Tetragonal Zr6MoRh from first principles

The starting structure is a calculated one from the Alexandria database (agm005825203).

How was it computed?
We optimised the atoms and lattice with plane-wave r2SCAN in our DFT code, keeping the symmetry. We then ran the hybrid HSE06 (our DFT code) on the result. For comparison we relaxed it with PBEsol (our DFT code) and the machine-learned potential PET-OMAD-S.

Computing times, on virtual CPUs of a shared AMD EPYC server
Method | k-points | One run
r2SCAN (our DFT code) | 8×8×8 | 52 s on 1 CPU
r2SCAN (VASP) | 8×8×8 | not given
PBEsol (our DFT code) | 8×8×8 | 33 s on 1 CPU
r2SCAN+D3(BJ)-ATM (our DFT code) | 8×8×8 | 44 s on 1 CPU
HISS (our DFT code) | 8×8×8 | 44 s on 12 CPUs
HSE06 (our DFT code) | 8×8×8 | 42 s on 12 CPUs
PET-OMAD-S | n/a | under 1 s on 1 CPU
One run is the wall time to compute the 8-atom cell from scratch, at fixed geometry with those k-points, plus any analysis of its bands, orbitals and charges, which differs between methods.

HSE06 tends to make a metal's bands too wide and its moments too large, so a GGA is often nearer to measurement. The density of states is a broadened average over interpolated bands, and can be 20% or more from the value at the Fermi level itself.

Where are the atoms?
The crystal is tetragonal (I4/mmm). Its primitive cell in extended XYZ format, in Å:
8
Lattice="0 -4.6884 0 -4.6884 0 0 2.3442 -2.3442 -7.4676" pbc="T T T"
Zr -2.344 -2.344 -3.83
Zr 0 -4.688 -3.638
Zr -2.344 -4.688 -5.848
Zr 0 -2.344 -1.62
Zr 0 -2.344 -5.848
Zr -2.344 -4.688 -1.62
Mo 0 0 0
Rh -2.344 -2.344 0

What does the calculation predict?
Property | r2SCAN | HSE06 | PBEsol | PET-OMAD-S
Formation energy (eV/atom) | −0.211 | n/a | −0.214 | −0.213
Volume per atom (Å³) | 20.52 | n/a | 19.74 | 19.74
Bulk modulus (GPa) | n/a | n/a | 121 | 103
Density of states at E_F (states/eV per atom) | 1.01 | 0.85 | 1.05 | n/a
Shear modulus (GPa) | n/a | n/a | 47 | 37
Debye temperature from elasticity (K) | n/a | n/a | 301 | 267
Highest phonon at Γ (cm⁻¹) | n/a | n/a | 205 | 193

It has no band gap in r2SCAN, and the states at the Fermi level are mainly Zr d. It has none in HISS or HSE06 either.

What is known of its stability?
At 0 K, PBEsol finds no imaginary vibration at the zone centre.